Relaxed structures: CuGaSSe

Films of CuGaSSe with (010) faces were cut to different thicknesses. Each has the bulk's composition, and bare surfaces. Indices refer to the conventional cell of the ordered crystal (Cc). On the tetragonal axes of the simpler crystal in which Cu and Ga aren't told apart, (010) is of the type {110}. The in-plane lattice was held at the bulk's, and all atoms relaxed.

CuGaSSe (Cc), relaxed in PBE (VASP):
{"group": "Cc", "cell": {"a": 7.813, "b": 7.815, "c": 6.696, "beta": 125.27}, "sites": [["Cu", "4a", 0.1133, 0.1405, 0.9995], ["Ga", "4a", 0.1339, 0.3806, 0.5003], ["S", "4a", 0.2535, 0.3755, 0.2504], ["Se", "4a", 0.2493, 0.1206, 0.7498]]}

The (010) surface of CuGaSSe (Cc), 3.9 Å film, relaxed in PBE (VASP):
8
Lattice="6.7425 0 0 -2.1693 6.335 0 0 0 15.0409" pbc="T T F"
S 1.355 0.048 6.242
Se 3.923 3.288 6.499
Ga 2 1.984 7.152
Cu 4.096 5.766 7.326
Cu 0.725 5.766 7.715
Ga 5.372 1.984 7.889
Se 0.551 3.288 8.542
S 4.726 0.048 8.799

The (010) surface of CuGaSSe (Cc), 7.8 Å film, relaxed in PBE (VASP):
16
Lattice="6.7425 0 0 -2.1693 6.335 0 0 0 18.9485" pbc="T T F"
S -0.59 6.312 6.25
Se 3.958 3.158 6.457
Ga 1.913 1.999 7.053
Cu 4.268 5.497 7.084
Cu 0.525 5.812 8.176
S 4.949 0.038 8.522
Ga 5.008 2.387 8.512
Se 0.549 3.304 8.57
Se 1.634 0.137 10.378
S 3.864 3.205 10.427
Ga 3.924 5.555 10.437
Cu 1.609 2.644 10.772
Cu 5.353 2.329 11.864
Ga 0.828 5.167 11.896
Se 2.873 6.325 12.492
S 0.494 3.145 12.699

The (010) surface of CuGaSSe (Cc), 11.7 Å film, relaxed in PBE (VASP):
24
Lattice="6.7425 0 0 -2.1693 6.335 0 0 0 22.856" pbc="T T F"
S -0.584 6.29 6.254
Se 3.988 3.143 6.473
Ga 1.946 1.976 7.048
Cu 4.277 5.488 7.109
Cu 0.545 5.785 8.162
S 4.945 0.03 8.534
Ga 5.048 2.381 8.526
Se 0.583 3.293 8.538
Se 1.628 0.028 10.378
Ga 3.891 5.52 10.435
S 3.94 3.177 10.452
Cu 1.745 2.481 10.553
Cu 5.116 2.481 12.303
S 0.569 3.177 12.404
Ga 0.519 5.52 12.421
Se 4.999 0.028 12.479
S 1.574 0.03 14.322
Ga 1.677 2.381 14.33
Se 3.954 3.293 14.318
Cu 3.917 5.785 14.694
Cu 0.906 5.488 15.747
Ga 5.318 1.976 15.808
Se 0.617 3.143 16.383
S 2.787 6.29 16.602
